Crystal record: MgSc2GeO6 (P4/mmm)

MgSc2GeO6 was built from MgLa2GeO6 (P4/mmm; itself made from LaAlO3 by substitution) by replacing La by Sc.

How was it computed?
We optimised the atoms and lattice with plane-wave PBEsol in VASP, keeping the symmetry. For comparison we relaxed it with the machine-learned potential MACE-MPA-0.

Computing times, on virtual CPUs of a shared server
Method | k-points | One run
PBEsol (VASP) | 8×8×4 | 2.3 min on 1 CPU
MACE-MPA-0 | n/a | under 1 s on 1 CPU
One run is the wall time to compute the 10-atom cell from scratch, at fixed geometry with those k-points, plus any analysis of its bands, orbitals and charges, which differs between methods.

A machine-learned potential finds that this structure, once disturbed, distorts and gains at least 531 meV per atom.

Where are the atoms?
The crystal is tetragonal (P4/mmm). Its primitive cell in extended XYZ format, in Å:
10
Lattice="3.7002 0 0 0 3.7002 0 0 0 7.4562" pbc="T T T"
O 1.85 0 0
O 0 1.85 0
O 0 0 1.804
O 1.85 0 3.728
O 0 1.85 3.728
O 0 0 5.652
Mg 0 0 3.728
Ge 0 0 0
Sc 1.85 1.85 2.14
Sc 1.85 1.85 5.316

Mg has 6 O at 1.85 to 1.92 Å; Sc has 4 O at 2.44 Å; Ge has 6 O at 1.80 to 1.85 Å.

What does the calculation predict?
Band gap (eV): PBEsol gives 0.95
Formation energy (eV/atom): PBEsol gives −2.339, MACE-MPA-0 gives −2.351
Volume per atom (Å³): PBEsol gives 10.21, MACE-MPA-0 gives 10.51
Harmonic-mean electron mass (m_e): PBEsol gives 0.819

In PBEsol the gap is indirect; the valence edge is mainly O p; the conduction edge is mainly Sc d.

What is known of its stability?
At 0 K, MACE-MPA-0 finds it unstable, with imaginary vibration at the zone centre (down to 269i cm⁻¹).